VBiCl (P3m1)

This crystal was built from NbPCl (P3m1; itself made from NbS2 by substitution) by replacing P by Bi, then replacing Nb by V.

We optimised the atoms and lattice with plane-wave rev-vdW-DF2 in VASP, keeping the symmetry.

Computing times, on virtual CPUs of a shared server
Method | k-points | One run
rev-vdW-DF2 (VASP) | 13×13×5 | 3.2 min on 1 CPU
One run is the wall time to compute the 3-atom cell from scratch, at fixed geometry with those k-points, plus any analysis of its bands, orbitals and charges, which differs between methods.

A machine-learned potential finds that this structure, once disturbed, distorts and gains at least 18 meV per atom. The density of states is a broadened average over interpolated bands, and can be 20% or more from the value at the Fermi level itself. The orbitals' densities at the program's own Fermi level add up to more than the rev-vdW-DF2 density of states. Two such values in three are over 10% too low, and some by half. The Fermi velocity is from interpolated bands, which at times puts it 10 to 20% too low. The spins were started parallel, and another order may lie lower.

Trigonal, P3m1 (No. 156), with a = 3.316 Å, c = 7.099 Å
Bi 1c (2/3, 1/3, 0.728)
Cl 1b (1/3, 2/3, 0.237)
V 1a (0, 0, 0.035)

Property | rev-vdW-DF2
Formation energy (eV/atom) | −0.424
Spin moment per atom (μB) | 0.39
Volume per atom (Å³) | 22.53
Density of states at E_F (states/eV per atom) | 0.56
Mean Fermi velocity (10⁵ m/s) | 1.8

It has no band gap in rev-vdW-DF2, and the states at the Fermi level are mainly V d.